Monoclinic VNiSi from first principles

This crystal was derived from TaNiSi (C2/m) by replacing Ta by V.

How was it computed?
The geometry is from r2SCAN (500 eV cutoff) under symmetry constraints. Values from the hybrid HSE06 follow a separate relaxation.

Computing times, on virtual CPUs of a shared AMD EPYC server
Method | k-points | One run
r2SCAN | 12×12×8 | 1.9 min on 1 CPU
r2SCAN+rVV10 | 12×12×8 | 63 s on 1 CPU
HSE06 | 10×10×7 | 62 s on 6 CPUs
HSE03 | 10×10×7 | 68 s on 6 CPUs
One run is the wall time to compute the 6-atom cell from scratch, at fixed geometry with those k-points, plus any analysis of its bands, orbitals and charges, which differs between methods.

The properties listed below are for a state with no moment on Ni. The plasma energy is the unscreened one, from the bands' slopes on the Fermi surface, which was sampled on a fine grid of its own, and not on the k-mesh. It is not the plasmon's energy, which is shifted by transitions between bands. Among metals that have been measured, Drude fits to optical data mostly come within 10% of such values for simple and noble metals. They are up to about 40% lower for transition metals and their compounds, and lower still for strongly correlated ones. The mean over directions is a root mean square. The resistivity is only the part that phonons cause in a perfect, ordered crystal, by the Boltzmann equation with harmonic phonons and no thermal expansion. In tests, half of 74 compounds measured 1.1 to 2 times r2SCAN's value, or 1.2 to 2.1 times PBEsol's, in part from their defects. A quarter measured more, carbides often several times as much, and a few about a third less than was computed. The mean over directions is the inverse of the mean conductivity, and is near a polycrystal's value. HSE06 tends to make a metal's bands too wide and its moments too large, so a GGA is often nearer to measurement.

Where are the atoms?
The crystal is monoclinic (C2/m). Its primitive cell in POSCAR format:
VNiSi
1.0
4.3358 -1.7799 0.0745
4.3358 1.7799 0.0745
-3.5809 0 4.6533
Si Ni V
2 2 2
Direct
0.3411 0.3411 0.3043
0.6589 0.6589 0.6957
0.3352 0.3352 0.9168
0.6648 0.6648 0.0832
0.0663 0.0663 0.3247
0.9337 0.9337 0.6753

What does the calculation predict?
Formation energy (eV/atom): r2SCAN gives −0.452, HSE06 gives −0.461
Volume per atom (Å³): r2SCAN gives 12.13, HSE06 gives 12.04
Resistivity from phonons at 300 K (mean over directions), in μΩ cm: r2SCAN gives 46.2
Drude plasma energy (mean over directions), in eV: r2SCAN gives 2.99

It has no band gap in r2SCAN, and the states at the Fermi level are mainly V d and Ni d. It has none in HSE06 or HSE03 either.

What has been measured?
A sample of this composition has been made, with a cell that fits Pnma (Landrum et al., 1998).

What is known of its stability?
At 0 K, r2SCAN finds no imaginary vibration in a supercell of 192 atoms, though the machine-learned potential SevenNet-0 finds it unstable, with imaginary vibration in a supercell of 48 atoms (down to 40i cm⁻¹).